Relaxed structures: Pd7SnGe2

Films of Pd7SnGe2 with (100) faces were cut to different thicknesses. Each has the bulk's composition, and bare surfaces. Indices refer to the conventional cell of the ordered crystal (I4/mmm). The in-plane lattice was held at the bulk's, and all atoms relaxed.

Pd7SnGe2 (I4/mmm), relaxed in PBEsol:
{"group": "I4/mmm", "cell": {"a": 4.005, "c": 19.816}, "sites": [["Ge", "4e", 0, 0, 0.1736], ["Pd", "2a", 0, 0, 0], ["Pd", "4d", 0, 0.5, 0.25], ["Pd", "8g", 0, 0.5, 0.1006], ["Sn", "2b", 0, 0, 0.5]]}

The (100) surface of Pd7SnGe2 (I4/mmm), 4.0 Å film, relaxed in r2SCAN:
20
Lattice="4.0299 0 0 0 19.9508 0 0 0 15.0016" pbc="T T F"
Ge 2.016 6.442 6.399
Pd 2.016 9.975 6.377
Ge 2.016 13.509 6.399
Pd 0.001 4.989 6.547
Pd 0.001 7.851 6.471
Pd 0.001 12.099 6.471
Pd 0.001 14.961 6.547
Pd 0.001 1.942 6.648
Pd 0.001 18.008 6.648
Sn 2.016 0 6.77
Sn 0.001 9.975 8.232
Pd 2.016 8.033 8.354
Pd 2.016 11.918 8.354
Pd 2.016 2.124 8.531
Pd 2.016 4.986 8.455
Pd 2.016 14.965 8.455
Pd 2.016 17.827 8.531
Pd 0.001 0 8.625
Ge 0.001 3.533 8.603
Ge 0.001 16.417 8.603

The (100) surface of Pd7SnGe2 (I4/mmm), 4.0 Å film, relaxed in PBEsol:
20
Lattice="4.0047 0 0 0 19.8158 0 0 0 15.0016" pbc="T T F"
Ge 2.003 6.404 6.393
Pd 2.003 9.908 6.412
Ge 2.003 13.412 6.393
Pd 0.001 7.812 6.49
Pd 0.001 12.003 6.49
Pd 0.001 1.937 6.643
Pd 0.001 4.958 6.557
Pd 0.001 14.857 6.557
Pd 0.001 17.879 6.643
Sn 2.003 0 6.733
Sn 0.001 9.908 8.269
Pd 2.003 4.95 8.445
Pd 2.003 7.971 8.359
Pd 2.003 11.845 8.359
Pd 2.003 14.866 8.445
Pd 2.003 2.096 8.511
Pd 2.003 17.72 8.511
Pd 0.001 0 8.59
Ge 0.001 3.504 8.609
Ge 0.001 16.312 8.609

The (100) surface of Pd7SnGe2 (I4/mmm), 6.0 Å film, relaxed in r2SCAN:
30
Lattice="4.0299 0 0 0 19.9508 0 0 0 17.0032" pbc="T T F"
Ge 2.016 6.507 6.415
Ge 2.016 13.444 6.415
Sn 2.016 0 6.557
Pd 0.001 1.916 6.56
Pd 0.001 5.078 6.571
Pd 0.001 7.914 6.599
Pd 0.001 12.037 6.599
Pd 0.001 14.872 6.571
Pd 0.001 18.034 6.56
Pd 2.016 9.975 6.665
Pd 0.001 0 8.502
Pd 2.016 2.063 8.502
Ge 0.001 3.512 8.502
Pd 2.016 4.966 8.502
Pd 2.016 7.86 8.502
Sn 0.001 9.975 8.502
Pd 2.016 12.09 8.502
Pd 2.016 14.985 8.502
Ge 0.001 16.438 8.502
Pd 2.016 17.888 8.502
Pd 2.016 9.975 10.338
Sn 2.016 0 10.446
Pd 0.001 1.916 10.443
Pd 0.001 5.078 10.432
Pd 0.001 7.914 10.404
Pd 0.001 12.037 10.404
Pd 0.001 14.872 10.432
Pd 0.001 18.034 10.443
Ge 2.016 6.507 10.588
Ge 2.016 13.444 10.588

The (100) surface of Pd7SnGe2 (I4/mmm), 6.0 Å film, relaxed in PBEsol:
30
Lattice="4.0047 0 0 0 19.8158 0 0 0 17.0032" pbc="T T F"
Ge 2.003 6.47 6.413
Ge 2.003 13.345 6.413
Sn 2.003 0 6.558
Pd 0.001 1.906 6.575
Pd 0.001 5.049 6.584
Pd 0.001 7.873 6.613
Pd 0.001 11.943 6.613
Pd 0.001 14.767 6.584
Pd 0.001 17.91 6.575
Pd 2.003 9.908 6.678
Pd 0.001 0 8.502
Pd 2.003 2.043 8.502
Ge 0.001 3.491 8.502
Pd 2.003 4.941 8.502
Pd 2.003 7.804 8.502
Sn 0.001 9.908 8.502
Pd 2.003 12.012 8.502
Pd 2.003 14.875 8.502
Ge 0.001 16.325 8.502
Pd 2.003 17.773 8.502
Pd 2.004 9.908 10.325
Sn 2.004 0 10.445
Pd 0.001 1.906 10.428
Pd 0.001 5.049 10.419
Pd 0.001 7.873 10.39
Pd 0.001 11.943 10.39
Pd 0.001 14.767 10.419
Pd 0.001 17.91 10.428
Ge 2.004 6.47 10.591
Ge 2.004 13.345 10.591

The (100) surface of Pd7SnGe2 (I4/mmm), 8.0 Å film, relaxed in r2SCAN:
40
Lattice="4.0299 0 0 0 19.9508 0 0 0 19.0047" pbc="T T F"
Ge 2.016 6.542 6.361
Ge 2.016 13.409 6.361
Pd 0.001 7.943 6.512
Pd 0.001 12.007 6.512
Pd 0.001 1.819 6.584
Pd 0.001 5.119 6.569
Pd 2.016 9.975 6.625
Pd 0.001 14.832 6.569
Pd 0.001 18.131 6.584
Sn 2.016 0 6.666
Ge 0.001 3.5 8.422
Sn 0.001 9.975 8.384
Ge 0.001 16.451 8.422
Pd 2.016 4.981 8.504
Pd 2.016 7.852 8.49
Pd 2.016 12.099 8.49
Pd 2.016 14.97 8.504
Pd 2.016 2.045 8.568
Pd 2.016 17.906 8.568
Pd 0.001 0 8.683
Pd 2.016 9.975 10.322
Pd 0.001 7.931 10.436
Pd 0.001 12.02 10.436
Pd 0.001 2.124 10.514
Pd 0.001 4.994 10.501
Pd 0.001 14.957 10.501
Pd 0.001 17.827 10.514
Sn 2.016 0 10.621
Ge 2.016 6.475 10.583
Ge 2.016 13.475 10.583
Sn 0.001 9.975 12.338
Pd 0.001 0 12.38
Pd 2.016 4.857 12.435
Pd 2.016 8.156 12.421
Pd 2.016 11.795 12.421
Pd 2.016 15.094 12.435
Pd 2.016 2.032 12.493
Pd 2.016 17.919 12.493
Ge 0.001 3.433 12.643
Ge 0.001 16.518 12.643

The (100) surface of Pd7SnGe2 (I4/mmm), 8.0 Å film, relaxed in PBEsol:
40
Lattice="4.0047 0 0 0 19.8158 0 0 0 19.0047" pbc="T T F"
Ge 2.004 6.507 6.36
Ge 2.004 13.309 6.36
Pd 0.001 7.903 6.533
Pd 0.001 11.913 6.533
Pd 0.001 1.814 6.606
Pd 0.001 5.091 6.588
Pd 2.004 9.908 6.646
Pd 0.001 14.724 6.588
Pd 0.001 18.002 6.606
Sn 2.004 0 6.672
Ge 0.001 3.481 8.432
Sn 0.001 9.908 8.407
Ge 0.001 16.335 8.432
Pd 2.004 4.954 8.507
Pd 2.004 7.799 8.495
Pd 2.004 12.016 8.495
Pd 2.004 14.861 8.507
Pd 2.004 2.029 8.577
Pd 2.004 17.787 8.577
Pd 0.001 0 8.682
Pd 2.004 9.908 10.323
Pd 0.001 7.879 10.428
Pd 0.001 11.937 10.428
Pd 0.001 2.108 10.51
Pd 0.001 4.953 10.498
Pd 0.001 14.862 10.498
Pd 0.001 17.707 10.51
Sn 2.004 0 10.597
Ge 2.004 6.427 10.572
Ge 2.004 13.389 10.572
Sn 0.001 9.908 12.333
Pd 0.001 0 12.359
Pd 2.004 4.817 12.417
Pd 2.004 8.094 12.399
Pd 2.004 11.722 12.399
Pd 2.004 14.999 12.417
Pd 2.004 2.005 12.472
Pd 2.004 17.811 12.472
Ge 0.001 3.401 12.645
Ge 0.001 16.415 12.645
